Relaxed structures: SrCaMnO4

One point defect at a time was put into SrCaMnO4: Ca-on-Mn antisite; Sr vacancy; Mn-on-Sr antisite. The perfect cell has 28 atoms. Its lattice was held, and the atoms relaxed.

SrCaMnO4 (I4mm), spin-polarized, relaxed in r2SCAN:
{"group": "I4mm", "cell": {"a": 3.734, "c": 12.171}, "sites": [["Ca", "2a", 0, 0, 0.711], ["Mn", "2a", 0, 0, 0.3518], ["O", "2a", 0, 0, 0.1964], ["O", "2a", 0, 0, 0.5144], ["O", "4b", 0, 0.5, 0.3491], ["Sr", "2a", 0, 0, 0.9999]]}

SrCaMnO4 (I4mm), spin-polarized, relaxed in PBEsol:
{"group": "I4mm", "cell": {"a": 3.704, "c": 12.114}, "sites": [["Ca", "2a", 0, 0, 0.2897], ["Mn", "2a", 0, 0, 0.648], ["O", "2a", 0, 0, 0.4848], ["O", "2a", 0, 0, 0.8044], ["O", "4b", 0, 0.5, 0.1506], ["Sr", "2a", 0, 0, 0.0001]]}

SrCaMnO4 (I4mm), spin-polarized, relaxed in r2SCAN+rVV10:
{"group": "I4mm", "cell": {"a": 3.721, "c": 12.138}, "sites": [["Ca", "2a", 0, 0, 0.7107], ["Mn", "2a", 0, 0, 0.3519], ["O", "2a", 0, 0, 0.1962], ["O", "2a", 0, 0, 0.5147], ["O", "4b", 0, 0.5, 0.3492], ["Sr", "2a", 0, 0, 0]]}

A neutral Ca-on-Mn antisite in SrCaMnO4 (I4mm), 28-atom cell, spin-polarized, relaxed in r2SCAN:
28
Lattice="-1.8669 1.8669 -6.0854 7.4672 -0.0002 0 0.0002 -7.4672 0" pbc="T T T"
Sr 5.604 -5.604 -6.054
Mn -0.007 -3.733 -4.364
Mn 3.733 0.007 -4.364
O 3.723 -5.598 -4.327
O 0.023 -5.443 -4.263
O 1.877 -3.737 -4.289
Mn 3.741 -3.741 -4.327
O 5.598 -3.723 -4.327
O 3.737 -1.877 -4.289
Ca 0.035 -0.035 -4.308
O 5.443 -0.023 -4.263
O 0.003 -2.06 -3.963
O 2.06 -0.003 -3.963
Ca 1.827 -5.537 -2.56
Ca 1.976 -1.976 -2.605
Ca 5.537 -1.827 -2.56
Ca 5.613 -5.613 -2.533
O -0.011 -3.887 -2.375
O 3.75 -3.75 -2.417
O 3.887 0.011 -2.375
O -0.222 0.222 -2.168
O 1.908 -1.908 -0.422
O 5.565 -5.565 -0.172
O 1.887 -5.513 -0.166
O 5.513 -1.887 -0.166
Sr 3.747 -7.442 -0.042
Sr 3.754 -3.754 -0.034
Sr 7.442 -3.747 -0.042

A neutral Ca-on-Mn antisite in SrCaMnO4 (I4mm), 28-atom cell, spin-polarized, relaxed in PBEsol:
28
Lattice="-1.8522 1.8522 -6.0572 7.4084 -0.0004 0 0.0004 -7.4084 0" pbc="T T T"
Sr 5.565 -5.565 -6.027
Mn -0.014 -3.7 -4.36
Mn 3.7 0.014 -4.36
O 3.692 -5.555 -4.324
O 1.86 -3.703 -4.283
Mn 3.711 -3.711 -4.314
O 5.555 -3.692 -4.324
O 3.703 -1.86 -4.283
Ca 0.041 -0.041 -4.277
O 0.031 -5.398 -4.248
O 5.398 -0.031 -4.248
O 0.003 -2.054 -3.913
O 2.054 -0.003 -3.913
Ca 1.966 -1.966 -2.58
Ca 5.585 -5.585 -2.508
Ca 1.787 -5.49 -2.541
Ca 5.49 -1.787 -2.541
O -0.011 -3.871 -2.351
O 3.719 -3.719 -2.405
O 3.871 0.011 -2.351
O -0.219 0.219 -2.151
O 1.905 -1.905 -0.414
O 1.868 -5.461 -0.168
O 5.518 -5.518 -0.18
O 5.461 -1.868 -0.168
Sr 3.711 -7.38 -0.051
Sr 7.38 -3.711 -0.051
Sr 3.726 -3.726 -0.043

A neutral Ca-on-Mn antisite in SrCaMnO4 (I4mm), 28-atom cell, spin-polarized, relaxed in r2SCAN+rVV10:
28
Lattice="-1.8605 1.8605 -6.0691 7.4418 -0.0002 0 0.0002 -7.4418 0" pbc="T T T"
Sr 5.587 -5.587 -6.036
Mn -0.007 -3.72 -4.354
Mn 3.72 0.007 -4.354
O 3.711 -5.579 -4.314
O 1.87 -3.725 -4.279
Mn 3.728 -3.728 -4.316
O 5.579 -3.711 -4.314
O 3.725 -1.87 -4.279
Ca 0.032 -0.032 -4.304
O 0.023 -5.425 -4.238
O 5.425 -0.023 -4.238
O 0.004 -2.049 -3.963
O 2.049 -0.004 -3.963
Ca 1.963 -1.963 -2.599
Ca 5.593 -5.593 -2.525
Ca 1.826 -5.525 -2.548
Ca 5.525 -1.826 -2.548
O -0.014 -3.86 -2.366
O 3.738 -3.738 -2.407
O 3.86 0.014 -2.366
O -0.211 0.211 -2.163
O 1.899 -1.899 -0.424
O 1.88 -5.501 -0.17
O 5.547 -5.547 -0.176
O 5.501 -1.88 -0.17
Sr 3.732 -7.42 -0.041
Sr 3.739 -3.739 -0.033
Sr 7.42 -3.732 -0.041

A neutral Sr vacancy in SrCaMnO4 (I4mm), 28-atom cell, spin-polarized, relaxed in r2SCAN:
27
Lattice="-1.8669 1.8669 -6.0854 7.4672 -0.0002 0 0.0002 -7.4672 0" pbc="T T T"
Sr 5.603 -5.603 -6.048
Mn -0.001 -3.692 -4.346
O 1.877 -3.745 -4.267
Mn 3.644 -3.644 -4.348
O -0.034 -1.87 -4.256
O 3.745 -1.877 -4.267
Mn 0.011 -0.011 -4.292
O 1.87 0.034 -4.256
Mn 3.692 0.001 -4.346
O 0.002 -5.591 -4.18
O 3.722 -5.621 -4.228
O 5.621 -3.722 -4.228
O 5.591 -0.002 -4.18
Ca 5.56 -5.56 -2.604
Ca 1.841 -1.841 -2.626
Ca 1.91 -5.564 -2.546
O 3.804 -3.804 -2.519
Ca 5.564 -1.91 -2.546
O 0.057 -3.69 -2.398
O 0.057 -0.057 -2.39
O 3.69 -0.057 -2.398
O 1.798 -5.688 -0.134
O 5.7 -5.7 -0.084
O 1.792 -1.792 -0.111
O 5.688 -1.798 -0.134
Sr 0.019 -3.718 -0.005
Sr 3.718 -0.019 -0.005

A neutral Sr vacancy in SrCaMnO4 (I4mm), 28-atom cell, spin-polarized, relaxed in PBEsol:
27
Lattice="-1.8522 1.8522 -6.0572 7.4084 -0.0004 0 0.0004 -7.4084 0" pbc="T T T"
Sr 5.56 -5.56 -6.021
Mn 0.026 -3.67 -4.325
O 1.851 -3.725 -4.305
Mn 3.655 -3.655 -4.319
O -0.026 -1.854 -4.263
O 3.725 -1.851 -4.305
Mn 0.029 -0.029 -4.292
O 1.854 0.026 -4.263
Mn 3.67 -0.026 -4.325
O 3.699 -5.566 -4.173
O 5.566 -3.699 -4.173
O 0.003 -5.551 -4.14
O 5.551 -0.003 -4.14
Ca 5.525 -5.525 -2.558
Ca 1.862 -1.862 -2.582
Ca 1.885 -5.515 -2.524
O 3.662 -3.662 -2.486
Ca 5.515 -1.885 -2.524
O 0.076 -3.644 -2.383
O 0.063 -0.063 -2.386
O 3.644 -0.076 -2.383
O 1.763 -5.65 -0.129
O 5.66 -5.66 -0.139
O 1.759 -1.759 -0.092
O 5.65 -1.763 -0.129
Sr 0.018 -3.695 -0.009
Sr 3.695 -0.018 -0.009

A neutral Sr vacancy in SrCaMnO4 (I4mm), 28-atom cell, spin-polarized, relaxed in r2SCAN+rVV10:
27
Lattice="-1.8605 1.8605 -6.0691 7.4418 -0.0002 0 0.0002 -7.4418 0" pbc="T T T"
Sr 5.585 -5.585 -6.033
Mn 0 -3.68 -4.335
O 1.869 -3.731 -4.26
Mn 3.635 -3.635 -4.336
O 3.731 -1.869 -4.26
Mn 0.013 -0.013 -4.281
Mn 3.68 0 -4.335
O 0.001 -5.572 -4.173
O 3.709 -5.597 -4.217
O 5.597 -3.709 -4.217
O -0.033 -1.864 -4.242
O 1.864 0.033 -4.242
O 5.572 -0.001 -4.173
Ca 5.542 -5.542 -2.588
Ca 1.842 -1.842 -2.609
Ca 1.901 -5.546 -2.534
O 3.782 -3.782 -2.501
Ca 5.546 -1.901 -2.534
O 0.055 -3.682 -2.39
O 0.054 -0.054 -2.38
O 3.682 -0.055 -2.39
O 1.793 -5.665 -0.139
O 5.679 -5.679 -0.094
O 1.79 -1.79 -0.119
O 5.665 -1.793 -0.139
Sr 0.019 -3.707 -0.005
Sr 3.707 -0.019 -0.005

A neutral Mn-on-Sr antisite in SrCaMnO4 (I4mm), 28-atom cell, spin-polarized, relaxed in r2SCAN:
28
Lattice="-1.8669 1.8669 -6.0854 7.4672 -0.0002 0 0.0002 -7.4672 0" pbc="T T T"
Sr 5.589 -5.589 -6.082
O -0.003 -5.601 -4.403
O 3.734 -5.594 -4.356
O 5.594 -3.734 -4.356
O 5.601 0.003 -4.403
Mn 0.023 -3.713 -4.286
Mn 3.707 -3.707 -4.31
Mn 0.02 -0.02 -4.276
Mn 3.713 -0.023 -4.286
O 1.871 -3.747 -4.102
O -0.014 -1.867 -4.087
O 3.747 -1.871 -4.102
O 1.867 0.014 -4.087
Ca 1.905 -5.57 -2.551
Ca 5.578 -5.578 -2.59
Ca 1.902 -1.902 -2.583
Ca 5.57 -1.905 -2.551
O -0.08 -3.838 -2.395
O -0.105 0.105 -2.375
O 3.838 0.08 -2.395
O 3.802 -3.802 -2.287
Mn 3.731 -3.731 -0.261
O 2.031 -5.43 -0.153
O 2.041 -2.041 -0.174
O 5.43 -2.031 -0.153
O 5.442 -5.442 -0.134
Sr 0.004 -3.738 -0.001
Sr 3.738 -0.004 -0.001

A neutral Mn-on-Sr antisite in SrCaMnO4 (I4mm), 28-atom cell, spin-polarized, relaxed in PBEsol:
28
Lattice="-1.8522 1.8522 -6.0572 7.4084 -0.0004 0 0.0004 -7.4084 0" pbc="T T T"
Sr 5.544 -5.544 -6.049
O -0.004 -5.559 -4.4
O 3.704 -5.548 -4.352
O 5.548 -3.704 -4.352
O 5.559 0.004 -4.4
Mn 0.026 -3.68 -4.268
Mn 3.674 -3.674 -4.301
Mn 0.022 -0.022 -4.252
Mn 3.68 -0.026 -4.268
O 1.856 -3.722 -4.068
O 3.722 -1.856 -4.068
O -0.018 -1.852 -4.047
O 1.852 0.018 -4.047
Ca 5.535 -5.535 -2.575
Ca 1.891 -1.891 -2.567
Ca 1.891 -5.525 -2.532
Ca 5.525 -1.891 -2.532
O -0.087 -3.818 -2.374
O 3.818 0.087 -2.374
O 3.774 -3.774 -2.26
O -0.115 0.115 -2.349
Mn 3.708 -3.708 -0.303
O 2.041 -5.363 -0.153
O 5.369 -5.369 -0.155
O 2.053 -2.053 -0.178
O 5.363 -2.041 -0.153
Sr 0.006 -3.709 -0.001
Sr 3.709 -0.006 -0.001

A neutral Mn-on-Sr antisite in SrCaMnO4 (I4mm), 28-atom cell, spin-polarized, relaxed in r2SCAN+rVV10:
28
Lattice="-1.8605 1.8605 -6.0691 7.4418 -0.0002 0 0.0002 -7.4418 0" pbc="T T T"
Sr 5.573 -5.573 -6.063
O 0.002 -5.587 -4.353
O 5.587 -0.002 -4.353
O 3.726 -5.585 -4.263
Mn 0.027 -3.705 -4.277
Mn 3.708 -3.708 -4.311
O 5.585 -3.726 -4.263
Mn 3.705 -0.027 -4.277
O 1.874 -3.735 -4.165
O 3.735 -1.874 -4.165
Mn 0.014 -0.014 -4.25
O 0.005 -1.862 -4.145
O 1.862 -0.005 -4.145
Ca 5.556 -5.556 -2.551
Ca 1.895 -1.895 -2.597
Ca 1.897 -5.542 -2.541
Ca 5.542 -1.897 -2.541
O -0.021 -3.794 -2.383
O 3.794 0.021 -2.383
O -0.068 0.068 -2.371
O 3.739 -3.739 -2.24
O 1.968 -5.447 -0.164
Mn 3.556 -3.556 -0.225
O 2.011 -2.011 -0.196
O 5.447 -1.968 -0.164
O 5.563 -5.563 -0.143
Sr 3.732 -7.43 0.001
Sr 7.43 -3.732 0.001
